Relaxed structures: CoAg2Al5

A uniaxial stress strained CoAg2Al5 along [0001]. Positive strain is tensile. Indices refer to the conventional cell of the ordered crystal (P-3m1). The atoms and the rest of the lattice relaxed, so that the only stress is the imposed one.

CoAg2Al5 (P-3m1), -0.8% uniaxial strain along [0001], spin-polarized, relaxed in PBE (VASP):
{"group": "P-3m1", "cell": {"a": 2.873, "c": 17.49}, "sites": [["Ag", "2c", 0, 0, 0.2329], ["Al", "1b", 0, 0, 0.5], ["Al", "2d", "1/3", "2/3", 0.1022], ["Al", "2d", "1/3", "2/3", 0.6341], ["Co", "1a", 0, 0, 0]]}

CoAg2Al5 (P-3m1), +0.8% uniaxial strain along [0001], spin-polarized, relaxed in PBE (VASP):
{"group": "P-3m1", "cell": {"a": 2.86, "c": 17.772}, "sites": [["Ag", "2c", 0, 0, 0.2319], ["Al", "1b", 0, 0, 0.5], ["Al", "2d", "1/3", "2/3", 0.1015], ["Al", "2d", "1/3", "2/3", 0.6345], ["Co", "1a", 0, 0, 0]]}

CoAg2Al5 (P-3m1), +1.6% uniaxial strain along [0001], spin-polarized, relaxed in PBE (VASP):
{"group": "P-3m1", "cell": {"a": 2.855, "c": 17.913}, "sites": [["Ag", "2c", 0, 0, 0.2315], ["Al", "1b", 0, 0, 0.5], ["Al", "2d", "1/3", "2/3", 0.1012], ["Al", "2d", "1/3", "2/3", 0.6347], ["Co", "1a", 0, 0, 0]]}

CoAg2Al5 (P-3m1), +1.6% uniaxial strain along [0001], other dimensions held, spin-polarized, relaxed in PBE (VASP):
{"group": "P-3m1", "cell": {"a": 2.866, "c": 17.913}, "sites": [["Ag", "2c", 0, 0, 0.2313], ["Al", "1b", 0, 0, 0.5], ["Al", "2d", "1/3", "2/3", 0.1011], ["Al", "2d", "1/3", "2/3", 0.6349], ["Co", "1a", 0, 0, 0]]}
